Crystal record: HfNbSn2S8 (Cm)

The starting structure is that of SnS2 (P-3m1), with 1/4 of the Sn replaced by Hf and 1/4 of the Sn replaced by Nb in one ordered arrangement.

The geometry is from PBE+D3(BJ) (VASP, 450 eV cutoff) under symmetry constraints.

Computing times, on virtual CPUs of a shared server
Method | k-points | One run
PBE+D3(BJ) (VASP) | 9×5×9 | 3.8 min on 8 CPUs
One run is the wall time to compute the 12-atom cell from scratch, at fixed geometry with those k-points, plus any analysis of its bands, orbitals and charges, which differs between methods.

The density of states is a broadened average over interpolated bands, and can be 20% or more from the value at the Fermi level itself. The formation energy's elemental references include the S8 molecule. The k-mesh alone can make changes of about 3% in the density of states, so its trend here is hardly resolved.

Formation energy (eV/atom): PBE+D3(BJ) gives −0.901
Volume per atom (Å³): PBE+D3(BJ) gives 21.71
Density of states within 0.4 eV of E_F (states/eV per atom): PBE+D3(BJ) gives 0.21

It has no band gap in PBE+D3(BJ), and the states at the Fermi level are mainly Nb d and S p.

data_HfNbSn2S8
_symmetry_space_group_name_H-M 'Cm'
_symmetry_Int_Tables_number 8
_cell_length_a 23.604
_cell_length_b 3.572
_cell_length_c 6.41
_cell_angle_alpha 90
_cell_angle_beta 105.39
_cell_angle_gamma 90
loop_
_atom_site_label
_atom_site_fract_x
_atom_site_fract_y
_atom_site_fract_z
S1 0.9359 0 0.6069
S2 0.314 0 0.6153
S3 0.4352 0 0.0984
S4 0.8111 0 0.1628
S5 0.1879 0 0.8682
S6 0.5647 0 0.9056
S7 0.686 0 0.3517
S8 0.0651 0 0.3936
Nb1 0.2432 0 0.2372
Sn1 0.5008 0 0.5019
Sn2 0.7565 0 0.7577
Hf1 0.9995 0 0.0006